Relaxed structures: Mo4AuGeC2

In Mo4AuGeC2, every Au atom was replaced by Cu or Ag. Each began in the structure of Mo4AuGeC2, and the atoms and the lattice relaxed within its symmetry.

Mo4AuGeC2 (P-6m2), relaxed in r2SCAN (our DFT code):
{"group": "P-6m2", "cell": {"a": 3.13, "c": 12.851}, "sites": [["Au", "1e", "2/3", "1/3", 0], ["C", "2h", "1/3", "2/3", 0.2575], ["Ge", "1b", 0, 0, 0.5], ["Mo", "2g", 0, 0, 0.1769], ["Mo", "2i", "2/3", "1/3", 0.3489]]}

Mo4AuGeC2 (P-6m2), relaxed in LDA (GPAW):
{"group": "P-6m2", "cell": {"a": 3.074, "c": 12.791}, "sites": [["Au", "1e", "2/3", "1/3", 0], ["C", "2h", "1/3", "2/3", 0.2576], ["Ge", "1b", 0, 0, 0.5], ["Mo", "2g", 0, 0, 0.1757], ["Mo", "2i", "2/3", "1/3", 0.3478]]}

Mo4AuGeC2 (P-6m2), relaxed in r2SCAN+SOC (our DFT code):
{"group": "P-6m2", "cell": {"a": 3.128, "c": 12.844}, "sites": [["Au", "1e", "2/3", "1/3", 0], ["C", "2h", "1/3", "2/3", 0.2573], ["Ge", "1b", 0, 0, 0.5], ["Mo", "2g", 0, 0, 0.1764], ["Mo", "2i", "2/3", "1/3", 0.3487]]}

Mo4AuGeC2 (P-6m2), relaxed in MS-B86bl (VASP):
{"group": "P-6m2", "cell": {"a": 3.107, "c": 12.942}, "sites": [["Au", "1e", "2/3", "1/3", 0], ["C", "2h", "1/3", "2/3", 0.2573], ["Ge", "1b", 0, 0, 0.5], ["Mo", "2g", 0, 0, 0.1752], ["Mo", "2i", "2/3", "1/3", 0.3476]]}

Mo4AuGeC2 (P-6m2), relaxed in HSE06 (our DFT code):
{"group": "P-6m2", "cell": {"a": 3.095, "c": 12.925}, "sites": [["Au", "1e", "2/3", "1/3", 0], ["C", "2h", "1/3", "2/3", 0.2584], ["Ge", "1b", 0, 0, 0.5], ["Mo", "2g", 0, 0, 0.178], ["Mo", "2i", "2/3", "1/3", 0.3485]]}

Mo4AuGeC2 (P-6m2), relaxed in HSE12s (our DFT code):
{"group": "P-6m2", "cell": {"a": 3.088, "c": 12.91}, "sites": [["Au", "1e", "2/3", "1/3", 0], ["C", "2h", "1/3", "2/3", 0.2585], ["Ge", "1b", 0, 0, 0.5], ["Mo", "2g", 0, 0, 0.1786], ["Mo", "2i", "2/3", "1/3", 0.3487]]}

Mo4AuGeC2 (P-6m2), relaxed in rev-vdW-DF2 (CP2K):
{"group": "P-6m2", "cell": {"a": 3.138, "c": 12.98}, "sites": [["Au", "1e", "2/3", "1/3", 0], ["C", "2h", "1/3", "2/3", 0.2564], ["Ge", "1b", 0, 0, 0.5], ["Mo", "2g", 0, 0, 0.1742], ["Mo", "2i", "2/3", "1/3", 0.3461]]}

Mo4CuGeC2 (P-6m2), relaxed in PBEsol (our DFT code):
{"group": "P-6m2", "cell": {"a": 3.078, "c": 12.477}, "sites": [["C", "2h", "1/3", "2/3", 0.2479], ["Cu", "1e", "2/3", "1/3", 0], ["Ge", "1b", 0, 0, 0.5], ["Mo", "2g", 0, 0, 0.1614], ["Mo", "2i", "2/3", "1/3", 0.3415]]}

Mo4CuGeC2 (P-6m2), relaxed in r2SCAN+SOC (our DFT code):
{"group": "P-6m2", "cell": {"a": 3.109, "c": 12.449}, "sites": [["C", "2h", "1/3", "2/3", 0.2478], ["Cu", "1e", "2/3", "1/3", 0], ["Ge", "1b", 0, 0, 0.5], ["Mo", "2g", 0, 0, 0.162], ["Mo", "2i", "2/3", "1/3", 0.3424]]}

Mo4CuGeC2 (P-6m2), relaxed in MS-B86bl (VASP):
{"group": "P-6m2", "cell": {"a": 3.091, "c": 12.558}, "sites": [["C", "2h", "1/3", "2/3", 0.2484], ["Cu", "1e", "2/3", "1/3", 0], ["Ge", "1b", 0, 0, 0.5], ["Mo", "2g", 0, 0, 0.1621], ["Mo", "2i", "2/3", "1/3", 0.342]]}

Mo4CuGeC2 (P-6m2), relaxed in HSE06 (our DFT code):
{"group": "P-6m2", "cell": {"a": 3.088, "c": 12.47}, "sites": [["C", "2h", "1/3", "2/3", 0.2491], ["Cu", "1e", "2/3", "1/3", 0], ["Ge", "1b", 0, 0, 0.5], ["Mo", "2g", 0, 0, 0.1649], ["Mo", "2i", "2/3", "1/3", 0.3433]]}

Mo4CuGeC2 (P-6m2), relaxed in HSE12s (our DFT code):
{"group": "P-6m2", "cell": {"a": 3.08, "c": 12.475}, "sites": [["C", "2h", "1/3", "2/3", 0.2496], ["Cu", "1e", "2/3", "1/3", 0], ["Ge", "1b", 0, 0, 0.5], ["Mo", "2g", 0, 0, 0.166], ["Mo", "2i", "2/3", "1/3", 0.3437]]}

Mo4AgGeC2 (P-6m2), relaxed in PBEsol (our DFT code):
{"group": "P-6m2", "cell": {"a": 3.08, "c": 13.038}, "sites": [["Ag", "1e", "2/3", "1/3", 0], ["C", "2h", "1/3", "2/3", 0.2591], ["Ge", "1b", 0, 0, 0.5], ["Mo", "2g", 0, 0, 0.1778], ["Mo", "2i", "2/3", "1/3", 0.3491]]}

Mo4AgGeC2 (P-6m2), relaxed in LDA (GPAW):
{"group": "P-6m2", "cell": {"a": 3.06, "c": 12.902}, "sites": [["Ag", "1e", "2/3", "1/3", 0], ["C", "2h", "1/3", "2/3", 0.2585], ["Ge", "1b", 0, 0, 0.5], ["Mo", "2g", 0, 0, 0.177], ["Mo", "2i", "2/3", "1/3", 0.3488]]}

Mo4AgGeC2 (P-6m2), relaxed in r2SCAN+SOC (our DFT code):
{"group": "P-6m2", "cell": {"a": 3.11, "c": 13.062}, "sites": [["Ag", "1e", "2/3", "1/3", 0], ["C", "2h", "1/3", "2/3", 0.2599], ["Ge", "1b", 0, 0, 0.5], ["Mo", "2g", 0, 0, 0.1798], ["Mo", "2i", "2/3", "1/3", 0.3506]]}

Mo4AgGeC2 (P-6m2), relaxed in MS-B86bl (VASP):
{"group": "P-6m2", "cell": {"a": 3.095, "c": 13.118}, "sites": [["Ag", "1e", "2/3", "1/3", 0], ["C", "2h", "1/3", "2/3", 0.2597], ["Ge", "1b", 0, 0, 0.5], ["Mo", "2g", 0, 0, 0.1787], ["Mo", "2i", "2/3", "1/3", 0.3497]]}

Mo4AgGeC2 (P-6m2), relaxed in HSE06 (our DFT code):
{"group": "P-6m2", "cell": {"a": 3.086, "c": 13.079}, "sites": [["Ag", "1e", "2/3", "1/3", 0], ["C", "2h", "1/3", "2/3", 0.2607], ["Ge", "1b", 0, 0, 0.5], ["Mo", "2g", 0, 0, 0.1814], ["Mo", "2i", "2/3", "1/3", 0.351]]}

Mo4AgGeC2 (P-6m2), relaxed in HSE12s (our DFT code):
{"group": "P-6m2", "cell": {"a": 3.078, "c": 13.086}, "sites": [["Ag", "1e", "2/3", "1/3", 0], ["C", "2h", "1/3", "2/3", 0.2612], ["Ge", "1b", 0, 0, 0.5], ["Mo", "2g", 0, 0, 0.1823], ["Mo", "2i", "2/3", "1/3", 0.3513]]}

Mo4AgGeC2 (P-6m2), relaxed in rev-vdW-DF2 (CP2K):
{"group": "P-6m2", "cell": {"a": 3.123, "c": 13.182}, "sites": [["Ag", "1e", "2/3", "1/3", 0], ["C", "2h", "1/3", "2/3", 0.2587], ["Ge", "1b", 0, 0, 0.5], ["Mo", "2g", 0, 0, 0.1777], ["Mo", "2i", "2/3", "1/3", 0.3482]]}

Mo4CuGeC2 (P-6m2), held on the lattice of Mo4AuGeC2, relaxed in r2SCAN (our DFT code):
{"group": "P-6m2", "cell": {"a": 3.13, "c": 12.85}, "sites": [["C", "2h", "1/3", "2/3", 0.2503], ["Cu", "1e", "2/3", "1/3", 0], ["Ge", "1b", 0, 0, 0.5], ["Mo", "2g", 0, 0, 0.1664], ["Mo", "2i", "2/3", "1/3", 0.3425]]}

Mo4CuGeC2 (P-6m2), held on the lattice of Mo4AuGeC2, relaxed in PBEsol (our DFT code):
{"group": "P-6m2", "cell": {"a": 3.092, "c": 12.905}, "sites": [["C", "2h", "1/3", "2/3", 0.2501], ["Cu", "1e", "2/3", "1/3", 0], ["Ge", "1b", 0, 0, 0.5], ["Mo", "2g", 0, 0, 0.1654], ["Mo", "2i", "2/3", "1/3", 0.3414]]}

Mo4CuGeC2 (P-6m2), held on the lattice of Mo4AuGeC2, relaxed in r2SCAN+SOC (our DFT code):
{"group": "P-6m2", "cell": {"a": 3.128, "c": 12.843}, "sites": [["C", "2h", "1/3", "2/3", 0.2502], ["Cu", "1e", "2/3", "1/3", 0], ["Ge", "1b", 0, 0, 0.5], ["Mo", "2g", 0, 0, 0.1662], ["Mo", "2i", "2/3", "1/3", 0.3425]]}

Mo4CuGeC2 (P-6m2), held on the lattice of Mo4AuGeC2, relaxed in MS-B86bl (VASP):
{"group": "P-6m2", "cell": {"a": 3.107, "c": 12.94}, "sites": [["C", "2h", "1/3", "2/3", 0.2505], ["Cu", "1e", "2/3", "1/3", 0], ["Ge", "1b", 0, 0, 0.5], ["Mo", "2g", 0, 0, 0.1659], ["Mo", "2i", "2/3", "1/3", 0.342]]}

Mo4CuGeC2 (P-6m2), held on the lattice of Mo4AuGeC2, relaxed in HSE06 (our DFT code):
{"group": "P-6m2", "cell": {"a": 3.096, "c": 12.922}, "sites": [["C", "2h", "1/3", "2/3", 0.2526], ["Cu", "1e", "2/3", "1/3", 0], ["Ge", "1b", 0, 0, 0.5], ["Mo", "2g", 0, 0, 0.1701], ["Mo", "2i", "2/3", "1/3", 0.3441]]}

Mo4CuGeC2 (P-6m2), held on the lattice of Mo4AuGeC2, relaxed in HSE12s (our DFT code):
{"group": "P-6m2", "cell": {"a": 3.088, "c": 12.916}, "sites": [["C", "2h", "1/3", "2/3", 0.2531], ["Cu", "1e", "2/3", "1/3", 0], ["Ge", "1b", 0, 0, 0.5], ["Mo", "2g", 0, 0, 0.1713], ["Mo", "2i", "2/3", "1/3", 0.3445]]}
